Relaxed structures: TiPtPd2Si4

A uniaxial stress strained TiPtPd2Si4 along [010]. Positive strain is tensile. Indices refer to the conventional cell of the ordered crystal (Pm). The atoms and the rest of the lattice relaxed, so that the only stress is the imposed one.

TiPtPd2Si4 (Pm), relaxed in PBEsol (VASP):
{"group": "Pm", "cell": {"a": 5.54, "b": 3.465, "c": 6.213, "beta": 90.16}, "sites": [["Pd", "1b", 0.4898, 0.5, 0.6918], ["Pd", "1b", 0.9952, 0.5, 0.8189], ["Pt", "1a", 0.5024, 0, 0.3002], ["Si", "1a", 0.1635, 0, 0.5706], ["Si", "1a", 0.6741, 0, 0.9191], ["Si", "1b", 0.338, 0.5, 0.0706], ["Si", "1b", 0.827, 0.5, 0.4377], ["Ti", "1a", 0.0099, 0, 0.1911]]}

TiPtPd2Si4 (Pm), -1% uniaxial strain along [010], relaxed in PBEsol (VASP):
{"group": "Pm", "cell": {"a": 5.559, "b": 3.43, "c": 6.239, "beta": 90.13}, "sites": [["Pd", "1b", 0.4901, 0.5, 0.6921], ["Pd", "1b", 0.9955, 0.5, 0.8185], ["Pt", "1a", 0.5022, 0, 0.3005], ["Si", "1a", 0.1632, 0, 0.5688], ["Si", "1a", 0.6746, 0, 0.9209], ["Si", "1b", 0.3376, 0.5, 0.0691], ["Si", "1b", 0.8273, 0.5, 0.439], ["Ti", "1a", 0.0095, 0, 0.1912]]}

TiPtPd2Si4 (Pm), -2% uniaxial strain along [010], relaxed in PBEsol (VASP):
{"group": "Pm", "cell": {"a": 5.577, "b": 3.395, "c": 6.266, "beta": 90.11}, "sites": [["Pd", "1b", 0.4904, 0.5, 0.6924], ["Pd", "1b", 0.9957, 0.5, 0.8182], ["Pt", "1a", 0.5021, 0, 0.3009], ["Si", "1a", 0.163, 0, 0.5671], ["Si", "1a", 0.6749, 0, 0.9229], ["Si", "1b", 0.3372, 0.5, 0.0673], ["Si", "1b", 0.8274, 0.5, 0.4402], ["Ti", "1a", 0.0092, 0, 0.1912]]}

TiPtPd2Si4 (Pm), -3% uniaxial strain along [010], relaxed in PBEsol (VASP):
{"group": "Pm", "cell": {"a": 5.603, "b": 3.361, "c": 6.292, "beta": 90.11}, "sites": [["Pd", "1b", 0.4908, 0.5, 0.6927], ["Pd", "1b", 0.9961, 0.5, 0.8175], ["Pt", "1a", 0.5018, 0, 0.3013], ["Si", "1a", 0.1631, 0, 0.5655], ["Si", "1a", 0.6756, 0, 0.9247], ["Si", "1b", 0.3366, 0.5, 0.0655], ["Si", "1b", 0.8271, 0.5, 0.4415], ["Ti", "1a", 0.0089, 0, 0.1913]]}

TiPtPd2Si4 (Pm), -3% uniaxial strain along [010], other dimensions held, relaxed in PBEsol (VASP):
{"group": "Pm", "cell": {"a": 5.54, "b": 3.361, "c": 6.213, "beta": 90.16}, "sites": [["Pd", "1b", 0.4894, 0.5, 0.6906], ["Pd", "1b", 0.9943, 0.5, 0.819], ["Pt", "1a", 0.5036, 0, 0.3026], ["Si", "1a", 0.1621, 0, 0.567], ["Si", "1a", 0.6736, 0, 0.9235], ["Si", "1b", 0.3375, 0.5, 0.0668], ["Si", "1b", 0.8293, 0.5, 0.4402], ["Ti", "1a", 0.0101, 0, 0.1902]]}
